Relaxed structures: Ga6As5Bi

In Ga6As5Bi, one Ga atom in 18 (site 2 of 6) was replaced by Si, Zn or Ge. All runs used one cell of 36 atoms, in which the atoms and the lattice relaxed.

Ga6As5Bi (Cm), relaxed in PBE (GPAW):
{"group": "Cm", "cell": {"a": 13.789, "b": 4.148, "c": 11.797, "beta": 115.15}, "sites": [["As", "2a", 0.1669, 0, 0.7016], ["As", "2a", 0.1688, 0, 0.2166], ["As", "2a", 0.3313, 0.5, 0.5342], ["As", "2a", 0.3327, 0.5, 0.0472], ["As", "2a", 0.4989, 0, 0.3743], ["Bi", "2a", 0.0006, 0.5, 0.8736], ["Ga", "2a", 0.0021, 0, 0.0203], ["Ga", "2a", 0.1653, 0.5, 0.3349], ["Ga", "2a", 0.1797, 0.5, 0.8302], ["Ga", "2a", 0.3244, 0, 0.6503], ["Ga", "2a", 0.331, 0, 0.1695], ["Ga", "2a", 0.4983, 0.5, 0.4971]]}

Si substituting for Ga (site 2 of 6) in Ga6As5Bi (Cm), 1 in 18, relaxed in PBE (GPAW):
36
Lattice="-6.8776 -6.2627 0.0006 -6.8776 6.2627 0.0006 5.0027 0 -10.6534" pbc="T T T"
Bi -2.506 -4.177 -9.324
Bi -2.506 0.002 -9.324
Bi -2.492 4.175 -9.304
Ga 1.688 -2.088 -8.842
Ga -5.183 -0.002 -8.84
Ga 1.694 2.089 -8.841
As -5.64 -2.088 -7.474
As 1.208 0.005 -7.489
As -5.669 2.082 -7.489
Ga -8.073 -2.088 -6.912
Ga -1.211 0.029 -6.917
Ga -8.089 2.059 -6.916
As -8.786 -0.017 -5.688
As -1.909 2.104 -5.689
As -1.839 -2.088 -5.648
Ga -4.369 -2.088 -5.272
Ga 2.47 0.014 -5.303
Ga -4.407 2.073 -5.303
As -4.992 -4.172 -3.989
As -4.992 -0.003 -3.989
As -5.067 4.175 -3.98
Ga -7.48 -4.174 -3.58
Ga -7.48 -0.001 -3.58
Si -7.487 4.175 -3.561
As -8.133 -2.088 -2.319
As -1.209 -0.058 -2.339
As -8.086 2.146 -2.338
Ga -3.709 -4.144 -1.808
Ga -10.601 -2.088 -1.779
Ga -3.709 -0.031 -1.808
As -4.354 -2.088 -0.499
As -11.187 0.016 -0.512
As -4.31 2.072 -0.513
Ga -6.829 -2.088 -0.206
Ga -6.777 2.105 -0.196
Ga -6.777 6.245 -0.196

Zn substituting for Ga (site 2 of 6) in Ga6As5Bi (Cm), 1 in 18, relaxed in PBE (GPAW):
36
Lattice="-6.9203 -6.1423 0.0212 -6.9203 6.1423 0.0212 5.0657 0 -10.7458" pbc="T T T"
Bi -2.525 -4.098 -9.33
Bi -2.525 0.003 -9.33
Bi -2.522 4.095 -9.348
Ga 1.701 -2.047 -8.909
Ga -5.232 0.003 -8.89
Ga 1.688 2.044 -8.912
As -5.69 -2.047 -7.503
As 1.239 -0.004 -7.514
As -5.682 2.052 -7.493
Ga -8.109 -2.047 -6.933
Ga -1.187 -0.029 -6.938
Ga -8.107 2.077 -6.917
As -1.884 -2.047 -5.683
As -8.796 0.009 -5.7
As -1.875 2.039 -5.721
Ga -4.359 -2.047 -5.328
Ga -11.282 -0.022 -5.278
Ga -4.361 2.069 -5.299
As -5.01 -4.097 -4
As -5.01 0.002 -4
As -5.029 4.095 -3.995
Ga -7.502 -4.108 -3.558
Ga -7.502 0.013 -3.558
Zn -7.48 4.095 -3.575
As -1.252 -0.022 -2.354
As -8.161 -2.047 -2.301
As -8.173 2.069 -2.333
Ga -10.642 -2.047 -1.827
Ga -3.701 0.017 -1.822
Ga -10.621 2.03 -1.801
As -4.347 -2.047 -0.498
As -11.296 -0.007 -0.473
As -4.376 2.055 -0.494
Ga 0.076 0.014 -0.3
Ga -6.844 2.033 -0.279
Ga -6.808 -2.047 -0.245

Ge substituting for Ga (site 2 of 6) in Ga6As5Bi (Cm), 1 in 18, relaxed in PBE (GPAW):
36
Lattice="-6.8924 -6.2727 0.0006 -6.8924 6.2727 0.0006 5.0135 0 -10.6716" pbc="T T T"
Bi -2.514 -4.177 -9.338
Bi -2.514 -0.005 -9.338
Bi -2.51 4.182 -9.324
Ga 1.689 -2.091 -8.857
Ga -5.198 -0.002 -8.856
Ga 1.695 2.093 -8.856
As -5.665 -2.091 -7.49
As 1.216 0.004 -7.501
As -5.677 2.087 -7.501
Ga -8.098 -2.091 -6.934
Ga -1.209 0.029 -6.941
Ga -8.102 2.061 -6.941
As -1.879 -2.091 -5.72
As -8.793 -0.012 -5.703
As -1.9 2.103 -5.704
Ga -4.397 -6.253 -5.317
Ga -4.391 -2.091 -5.291
Ga -4.397 2.071 -5.317
As -5.002 -4.18 -3.996
As -5.002 -0.002 -3.996
As -4.998 4.182 -4.003
Ga -7.494 -4.168 -3.585
Ga -7.494 -0.014 -3.585
Ge -7.502 4.182 -3.565
As -8.14 -2.091 -2.316
As -1.233 0.007 -2.305
As -8.125 2.083 -2.304
Ga -3.729 -4.166 -1.803
Ga -10.61 -2.091 -1.78
Ga -3.729 -0.016 -1.803
As -4.356 -2.091 -0.502
As -11.226 0.008 -0.508
As -4.334 2.083 -0.508
Ga -6.831 -2.091 -0.205
Ga -6.802 2.1 -0.182
Ga -6.802 6.264 -0.182
